Crystal record: Zr4HfSiN2 (P-6m2)

This crystal was modelled from Ti4SnSiN2 (P-6m2) by replacing Sn by Hf, then replacing Ti by Zr.

Method
r2SCAN: meta-GGA DFT, gave the structure
PBEsol: plane-wave DFT, relaxed for itself
SevenNet-0: machine-learned potential, relaxed for itself

Computing times, on virtual CPUs of a shared AMD EPYC server
Method | k-points | One run
r2SCAN | 14×14×3 | 65 s on 1 CPU
PBEsol | 14×14×3 | 39 s on 1 CPU
r2SCAN+rVV10 | 14×14×3 | 44 s on 1 CPU
HSE12s | 11×11×3 | 42 s on 6 CPUs
SevenNet-0 | n/a | under 1 s on 1 CPU
One run is the wall time to compute the 8-atom cell from scratch, at fixed geometry with those k-points, plus any analysis of its bands, orbitals and charges, which differs between methods.

The density of states is a broadened average over interpolated bands, and can be 20% or more from the value at the Fermi level itself.

Structure
data_Zr4HfSiN2
_symmetry_space_group_name_H-M 'P-6m2'
_symmetry_Int_Tables_number 187
_cell_length_a 3.25
_cell_length_b 3.25
_cell_length_c 14.576
_cell_angle_alpha 90
_cell_angle_beta 90
_cell_angle_gamma 120
loop_
_atom_site_label
_atom_site_fract_x
_atom_site_fract_y
_atom_site_fract_z
N1 0.3333 0.6667 0.2687
Si1 0 0 0.5
Zr1 0.6667 0.3333 0.3572
Zr2 0 0 0.1797
Hf1 0.6667 0.3333 0

Stability
At 0 K, PBEsol finds no imaginary vibration at the zone centre, though SevenNet-0 finds it unstable, with imaginary vibration in a supercell of 32 atoms (down to 166i cm⁻¹).

Properties
Property | r2SCAN | PBEsol | SevenNet-0
Formation energy (eV/atom) | −1.121 | −1.138 | −1.036
Volume per atom (Å³) | 16.66 | 16.23 | 17.08
Bulk modulus (GPa) | 154 | 157 | 128
Density of states at E_F (states/eV per atom) | 0.56 | 0.57 | n/a
Shear modulus (GPa) | 73 | 74 | 34
Debye temperature from elasticity (K) | 406 | 409 | 280
Highest phonon at Γ (cm⁻¹) | n/a | 515 | 422

It has no band gap in r2SCAN, and the states at the Fermi level are mainly Zr d and Hf d. It has none in HSE12s either.